Crystal record: Sc3Pd2In3 (P-62m)

The starting structure is a calculated one from the Open Quantum Materials Database.

Method
Our DFT code relaxed the cell in r2SCAN, with our DFT code's soft PAW datasets, plane waves to 500 eV, Gaussian smearing of 0.1 eV. A copy was also relaxed with the hybrid HSE06 (our DFT code), PBEsol (our DFT code) and the machine-learned potential PET-OMat-S.

Computing times, on virtual CPUs of a shared AMD EPYC server
Method | k-points | One run
r2SCAN (our DFT code) | 5×5×10 | 51 s on 1 CPU
r2SCAN (VASP) | 5×5×10 | not given
PBEsol (our DFT code) | 5×5×10 | 36 s on 1 CPU
r2SCAN (our DFT code, second run) | 5×5×10 | 92 s on 1 CPU
HSE12s (our DFT code) | 4×4×8 | 70 s on 4 CPUs
HSE06 (our DFT code) | 4×4×8 | 74 s on 4 CPUs
PET-OMat-S | n/a | under 1 s on 1 CPU
PBEsol+DMFT (w2dynamics) | 12×6×6 | not given
One run is the wall time to compute the 8-atom cell from scratch, at fixed geometry with those k-points, plus any analysis of its bands, orbitals and charges, which differs between methods. DMFT's k-points and times are for primitive cells, which can have fewer atoms, and one run covers its bands and all the iterations of its loop.

HSE06 tends to make a metal's bands too wide and its moments too large, so a GGA is often nearer to measurement. The density of states is a broadened average over interpolated bands, and can be 20% or more from the value at the Fermi level itself.

Properties
Property | r2SCAN | HSE06 | PBEsol | PET-OMat-S
Formation energy (eV/atom) | −0.782 | −0.830 | −0.734 | −0.705
Volume per atom (Å³) | 20.25 | 20.39 | 19.71 | 20.70
Bulk modulus (GPa) | n/a | 92 | 96 | 81
Density of states at E_F (states/eV per atom) | 0.51 | 0.46 | 0.54 | n/a
Shear modulus (GPa) | n/a | n/a | 46 | 46
Debye temperature from elasticity (K) | n/a | n/a | 309 | 310
Highest phonon at Γ (cm⁻¹) | n/a | 203 | n/a | 227

It has no band gap in r2SCAN. It has none in HSE12s or HSE06 either. With 7×7×14 k-points in place of 5×5×10, r2SCAN gives a density of states at E_F of 0.57 states/eV per atom. Dynamical mean-field theory (PBEsol+DMFT in w2dynamics; U = 5.1 eV and J = 0.7 eV on Pd d) describes the paramagnet at 600 K. Such results depend on U and J. The paramagnet is a Fermi liquid. It has a mass enhancement of 1.0 and no large unscreened d moment.

Stability
At 0 K, PBEsol finds no imaginary vibration at the zone centre.

Structure
The crystal is hexagonal, P-62m (No. 189), with a = 7.478 Å, c = 3.345 Å. Its sites are Sc 3f (0, 0.4179, 0); Pd 2d (1/3, 2/3, 1/2); In 3g (0, 0.7643, 1/2).